Relaxed structures: PdAuAl4

Films of PdAuAl4 with (11-20) faces were cut to different thicknesses. Each has the bulk's composition, and bare surfaces. Indices refer to the conventional cell of the ordered crystal (R-3m). On the cubic axes of the simpler crystal in which Pd and Au aren't told apart, (11-20) is of the type {110}. The in-plane lattice was held at the bulk's, and all atoms relaxed.

The (11-20) surface of PdAuAl4 (R-3m), 4.2 Å film, relaxed in PBE (Quantum ESPRESSO):
12
Lattice="7.3802 0.0004 0 -2.4333 6.9243 0 0 0 15.1183" pbc="T T F"
Au 3.69 0 6.469
Al 3.704 2.641 6.466
Pd -1.217 3.462 6.536
Al 1.243 4.284 6.466
Al 6.129 0.907 6.623
Al -1.182 6.018 6.623
Al 0.035 2.556 8.496
Al 4.912 4.369 8.496
Pd 0 0 8.583
Au 2.473 3.462 8.649
Al 2.459 0.822 8.652
Al 2.488 6.103 8.652

The (11-20) surface of PdAuAl4 (R-3m), 6.4 Å film, relaxed in PBE (Quantum ESPRESSO):
18
Lattice="7.3802 0.0004 0 -2.4333 6.9243 0 0 0 17.2366" pbc="T T F"
Au 3.69 0 6.547
Al 3.736 2.639 6.482
Pd -1.217 3.462 6.533
Al 1.211 4.285 6.482
Al 6.166 0.911 6.583
Al -1.219 6.014 6.583
Pd 0 0 8.618
Al 2.38 0.881 8.618
Al -0.048 2.609 8.618
Au 2.473 3.462 8.618
Al 4.995 4.315 8.618
Al 2.567 6.044 8.618
Au 3.69 0 10.689
Al 6.166 0.911 10.654
Pd -1.217 3.462 10.703
Al -1.219 6.014 10.654
Al 3.736 2.639 10.754
Al 1.211 4.285 10.754

The (11-20) surface of PdAuAl4 (R-3m), 8.5 Å film, relaxed in PBE (Quantum ESPRESSO):
24
Lattice="7.3802 0.0004 0 -2.4333 6.9243 0 0 0 19.3549" pbc="T T F"
Au 3.69 0 6.549
Al 3.771 2.613 6.549
Al 1.176 4.311 6.549
Al 6.12 0.939 6.62
Pd -1.217 3.462 6.575
Al -1.173 5.986 6.62
Pd 0 0 8.589
Al 2.379 0.869 8.622
Al -0.041 2.588 8.645
Au 2.473 3.462 8.647
Al 4.988 4.336 8.645
Al 2.568 6.055 8.622
Au 3.69 0 10.708
Al 6.205 0.874 10.71
Al 3.785 2.593 10.733
Al 1.162 4.332 10.733
Al -1.258 6.05 10.71
Pd -1.217 3.462 10.766
Al 0.044 2.524 12.735
Al 4.903 4.401 12.735
Pd 0 0 12.779
Al 2.393 0.849 12.805
Au 2.473 3.462 12.806
Al 2.554 6.076 12.805
